Relaxed structures: AgGaO2

Films of AgGaO2 with (11-20) faces were cut to different thicknesses. Each has the bulk's composition, and bare surfaces. Indices refer to the conventional cell of the ordered crystal (P3m1). The in-plane lattice was held at the bulk's, and all atoms relaxed.

AgGaO2 (P3m1), relaxed in PBEsol (VASP):
{"group": "P3m1", "cell": {"a": 3.135, "c": 6.19}, "sites": [["Ag", "1c", "2/3", "1/3", 0.0281], ["Ga", "1a", 0, 0, 0.5222], ["O", "1a", 0, 0, 0.8059], ["O", "1c", "2/3", "1/3", 0.4044]]}

The (11-20) surface of AgGaO2 (P3m1), 4.7 Å film, relaxed in PBEsol (VASP):
12
Lattice="6.1897 0 0 0 5.4307 0 0 0 16.1356" pbc="T T F"
O 1.161 2.585 6.03
Ag 5.674 3.714 6.456
O 3.879 4.771 6.537
Ga 2.513 3.512 6.711
Ga 3.372 0.371 8.068
Ag 0.509 1.502 8.068
O 3.309 2.224 8.068
O 1.749 4.754 8.068
Ga 2.513 3.512 9.425
O 3.879 4.771 9.598
Ag 5.674 3.714 9.679
O 1.161 2.585 10.106

The (11-20) surface of AgGaO2 (P3m1), 6.3 Å film, relaxed in PBEsol (VASP):
16
Lattice="6.1897 0 0 0 5.4307 0 0 0 17.7034" pbc="T T F"
O 1.104 2.494 6.284
Ag 5.64 3.667 6.613
O 3.861 4.705 6.618
Ga 2.415 3.523 6.896
O 1.578 5.007 7.804
Ga 3.232 0.428 7.959
O 3.57 2.264 8.01
Ag 0.131 1.444 8.227
Ag 0.131 4.159 9.476
Ga 3.232 3.144 9.745
O 3.57 4.979 9.694
O 1.578 2.292 9.9
Ga 2.415 0.808 10.807
Ag 5.64 0.951 11.09
O 3.861 1.99 11.085
O 1.104 5.209 11.42

The (11-20) surface of AgGaO2 (P3m1), 7.8 Å film, relaxed in PBEsol (VASP):
20
Lattice="6.1897 0 0 0 5.4307 0 0 0 19.2713" pbc="T T F"
O 1.135 2.751 6.025
Ag 5.7 3.92 6.451
O 3.857 4.845 6.562
Ga 2.521 3.527 6.846
Ag 0.428 1.113 7.592
Ga 3.419 0.419 8.102
O 3.168 2.254 8.138
O 1.935 4.644 8.3
O 4.406 0.099 9.636
O 0.612 2.158 9.636
Ga 2.141 3.185 9.636
Ag 5.44 3.724 9.636
O 1.935 4.644 10.971
O 3.168 2.254 11.134
Ga 3.419 0.419 11.17
Ag 0.428 1.113 11.679
Ga 2.521 3.527 12.425
O 3.857 4.845 12.709
Ag 5.7 3.92 12.821
O 1.135 2.751 13.246

The (11-20) surface of AgGaO2 (P3m1), 9.4 Å film, relaxed in PBEsol (VASP):
24
Lattice="6.1897 0 0 0 5.4307 0 0 0 20.8391" pbc="T T F"
O 1.172 2.567 6.005
Ag 5.708 3.709 6.477
O 3.907 4.688 6.63
Ga 2.479 3.461 6.807
Ag 0.32 1.339 7.852
O 1.677 4.806 7.923
Ga 3.274 0.339 8.037
O 3.422 2.192 8.073
Ag 5.975 4.438 9.388
O 1.053 2.504 9.696
Ga 2.749 3.119 9.655
O 3.658 4.852 9.747
O 3.658 2.137 11.092
O 1.053 5.22 11.143
Ga 2.749 0.404 11.184
Ag 5.975 1.723 11.451
Ga 3.274 3.055 12.802
O 3.422 4.908 12.766
O 1.677 2.091 12.916
Ag 0.32 4.055 12.987
Ga 2.479 0.745 14.032
O 3.907 1.972 14.209
Ag 5.708 0.993 14.362
O 1.172 5.282 14.834
